Relaxed structures: WNi4

A uniaxial stress strained WNi4 along [100]. Positive strain is tensile. The atoms and the rest of the lattice relaxed, so that the only stress is the imposed one.

WNi4 (I4/m), relaxed in BLYP (SIESTA):
{"group": "I4/m", "cell": {"a": 5.822, "c": 3.596}, "sites": [["Ni", "8h", 0.1006, 0.7005, 0.5], ["W", "2a", 0, 0, 0]]}

WNi4 (I4/m), -2% uniaxial strain along [100], relaxed in r2SCAN (our DFT code):
{"group": "C2/m", "cell": {"a": 7.943, "b": 3.548, "c": 5.57, "beta": 133.94}, "sites": [["Ni", "4i", 0.0994, 0.5, 0.7973], ["Ni", "4i", 0.1998, 0, 0.6009], ["W", "2a", 0, 0, 0]]}

WNi4 (I4/m), -2% uniaxial strain along [100], relaxed in PBEsol (our DFT code):
{"group": "C2/m", "cell": {"a": 7.921, "b": 3.542, "c": 5.553, "beta": 133.94}, "sites": [["Ni", "4i", 0.0996, 0.5, 0.7974], ["Ni", "4i", 0.1999, 0, 0.6009], ["W", "2a", 0, 0, 0]]}

WNi4 (I4/m), -1% uniaxial strain along [100], relaxed in r2SCAN (our DFT code):
{"group": "C2/m", "cell": {"a": 7.991, "b": 3.531, "c": 5.627, "beta": 134.48}, "sites": [["Ni", "4i", 0.0994, 0.5, 0.7978], ["Ni", "4i", 0.1994, 0, 0.6002], ["W", "2a", 0, 0, 0]]}

WNi4 (I4/m), -1% uniaxial strain along [100], relaxed in PBEsol (our DFT code):
{"group": "C2/m", "cell": {"a": 7.968, "b": 3.526, "c": 5.61, "beta": 134.49}, "sites": [["Ni", "4i", 0.0995, 0.5, 0.7979], ["Ni", "4i", 0.1994, 0, 0.6001], ["W", "2a", 0, 0, 0]]}

WNi4 (I4/m), +1% uniaxial strain along [100], relaxed in r2SCAN (our DFT code):
{"group": "C2/m", "cell": {"a": 8.05, "b": 3.499, "c": 5.667, "beta": 134.51}, "sites": [["Ni", "4i", 0.0996, 0.5, 0.7981], ["Ni", "4i", 0.1994, 0, 0.6001], ["W", "2a", 0, 0, 0]]}

WNi4 (I4/m), +1% uniaxial strain along [100], relaxed in PBEsol (our DFT code):
{"group": "C2/m", "cell": {"a": 8.027, "b": 3.495, "c": 5.65, "beta": 134.51}, "sites": [["Ni", "4i", 0.0998, 0.5, 0.7982], ["Ni", "4i", 0.1994, 0, 0.5999], ["W", "2a", 0, 0, 0]]}

WNi4 (I4/m), +2% uniaxial strain along [100], relaxed in r2SCAN (our DFT code):
{"group": "C2/m", "cell": {"a": 8.066, "b": 3.484, "c": 5.652, "beta": 134.05}, "sites": [["Ni", "4i", 0.0998, 0.5, 0.7979], ["Ni", "4i", 0.2, 0, 0.6006], ["W", "2a", 0, 0, 0]]}

WNi4 (I4/m), +2% uniaxial strain along [100], relaxed in PBEsol (our DFT code):
{"group": "C2/m", "cell": {"a": 8.043, "b": 3.48, "c": 5.635, "beta": 134.06}, "sites": [["Ni", "4i", 0.1, 0.5, 0.798], ["Ni", "4i", 0.1999, 0, 0.6004], ["W", "2a", 0, 0, 0]]}

WNi4 (I4/m), +2% uniaxial strain along [100], relaxed in r2SCAN+SOC (our DFT code):
{"group": "C2/m", "cell": {"a": 8.064, "b": 3.485, "c": 5.651, "beta": 134.05}, "sites": [["Ni", "4i", 0.0998, 0.5, 0.798], ["Ni", "4i", 0.2, 0, 0.6006], ["W", "2a", 0, 0, 0]]}

WNi4 (I4/m), +2% uniaxial strain along [100], relaxed in OFR2 (VASP):
{"group": "C2/m", "cell": {"a": 8.043, "b": 3.482, "c": 5.636, "beta": 134.05}, "sites": [["Ni", "4i", 0.0999, 0.5, 0.7976], ["Ni", "4i", 0.1997, 0, 0.6003], ["W", "2a", 0, 0, 0]]}

WNi4 (I4/m), +2% uniaxial strain along [100], relaxed in HSE06 (our DFT code):
{"group": "C2/m", "cell": {"a": 8.071, "b": 3.466, "c": 5.653, "beta": 134.09}, "sites": [["Ni", "4i", 0.0997, 0.5, 0.7994], ["Ni", "4i", 0.2018, 0, 0.6024], ["W", "2a", 0, 0, 0]]}

WNi4 (I4/m), +2% uniaxial strain along [100], relaxed in BLYP (SIESTA):
{"group": "C2/m", "cell": {"a": 8.238, "b": 3.575, "c": 5.773, "beta": 133.89}, "sites": [["Ni", "4i", 0.1007, 0.5, 0.8001], ["Ni", "4i", 0.202, 0, 0.6015], ["W", "2a", 0, 0, 0]]}

WNi4 (I4/m), +2% uniaxial strain along [100], other dimensions held, relaxed in r2SCAN (our DFT code):
{"group": "C2/m", "cell": {"a": 8.119, "b": 3.515, "c": 5.684, "beta": 134.43}, "sites": [["Ni", "4i", 0.0998, 0.5, 0.7985], ["Ni", "4i", 0.2002, 0, 0.6007], ["W", "2a", 0, 0, 0]]}

WNi4 (I4/m), +2% uniaxial strain along [100], other dimensions held, relaxed in PBEsol (our DFT code):
{"group": "C2/m", "cell": {"a": 8.095, "b": 3.51, "c": 5.667, "beta": 134.43}, "sites": [["Ni", "4i", 0.1001, 0.5, 0.7986], ["Ni", "4i", 0.2002, 0, 0.6004], ["W", "2a", 0, 0, 0]]}
